Relaxed structures: Ga4AlP5

In Ga4AlP5, every P atom was replaced by N, As or Sb. Each began in the structure of Ga4AlP5, and the atoms and the lattice relaxed within its symmetry.

Ga4AlP5 (R3m), relaxed in r2SCAN:
{"group": "R3m", "cell": {"a": 3.859, "c": 47.252}, "sites": [["Al", "3a", 0, 0, 0.4], ["Ga", "3a", 0, 0, 0.2001], ["Ga", "3a", 0, 0, 0.6], ["Ga", "3a", 0, 0, 0.8001], ["Ga", "3a", 0, 0, 0.9998], ["P", "3a", 0, 0, 0.1501], ["P", "3a", 0, 0, 0.3499], ["P", "3a", 0, 0, 0.55], ["P", "3a", 0, 0, 0.75], ["P", "3a", 0, 0, 0.9499]]}

Ga4AlN5 (R3m), relaxed in r2SCAN:
{"group": "R3m", "cell": {"a": 3.162, "c": 38.739}, "sites": [["Al", "3a", 0, 0, 0.4], ["Ga", "3a", 0, 0, 0.0008], ["Ga", "3a", 0, 0, 0.1998], ["Ga", "3a", 0, 0, 0.6003], ["Ga", "3a", 0, 0, 0.7991], ["N", "3a", 0, 0, 0.1495], ["N", "3a", 0, 0, 0.3514], ["N", "3a", 0, 0, 0.55], ["N", "3a", 0, 0, 0.7485], ["N", "3a", 0, 0, 0.9506]]}

Ga4AlAs5 (R3m), relaxed in r2SCAN:
{"group": "R3m", "cell": {"a": 4.01, "c": 49.079}, "sites": [["Al", "3a", 0, 0, 0.4001], ["As", "3a", 0, 0, 0.15], ["As", "3a", 0, 0, 0.35], ["As", "3a", 0, 0, 0.55], ["As", "3a", 0, 0, 0.7499], ["As", "3a", 0, 0, 0.9499], ["Ga", "3a", 0, 0, 0.2], ["Ga", "3a", 0, 0, 0.6], ["Ga", "3a", 0, 0, 0.8], ["Ga", "3a", 0, 0, 0.9999]]}

Ga4AlSb5 (R3m), relaxed in r2SCAN:
{"group": "R3m", "cell": {"a": 4.344, "c": 53.165}, "sites": [["Al", "3a", 0, 0, 0.4001], ["Ga", "3a", 0, 0, 0.2001], ["Ga", "3a", 0, 0, 0.5999], ["Ga", "3a", 0, 0, 0.8003], ["Ga", "3a", 0, 0, 0.9997], ["Sb", "3a", 0, 0, 0.1501], ["Sb", "3a", 0, 0, 0.3497], ["Sb", "3a", 0, 0, 0.55], ["Sb", "3a", 0, 0, 0.7502], ["Sb", "3a", 0, 0, 0.9498]]}

Ga4AlAs5 (R3m), held on the lattice of Ga4AlP5, relaxed in r2SCAN:
{"group": "R3m", "cell": {"a": 3.859, "c": 47.253}, "sites": [["Al", "3a", 0, 0, 0.4001], ["As", "3a", 0, 0, 0.1501], ["As", "3a", 0, 0, 0.35], ["As", "3a", 0, 0, 0.55], ["As", "3a", 0, 0, 0.75], ["As", "3a", 0, 0, 0.9499], ["Ga", "3a", 0, 0, 0.2], ["Ga", "3a", 0, 0, 0.6], ["Ga", "3a", 0, 0, 0.8001], ["Ga", "3a", 0, 0, 0.9999]]}

Ga4AlAs5 (R3m), held on the lattice of Ga4AlP5, relaxed in PBEsol:
{"group": "R3m", "cell": {"a": 3.851, "c": 47.147}, "sites": [["Al", "3a", 0, 0, 0.5999], ["As", "3a", 0, 0, 0.0501], ["As", "3a", 0, 0, 0.25], ["As", "3a", 0, 0, 0.45], ["As", "3a", 0, 0, 0.6501], ["As", "3a", 0, 0, 0.8499], ["Ga", "3a", 0, 0, 0.0002], ["Ga", "3a", 0, 0, 0.1999], ["Ga", "3a", 0, 0, 0.4], ["Ga", "3a", 0, 0, 0.7999]]}
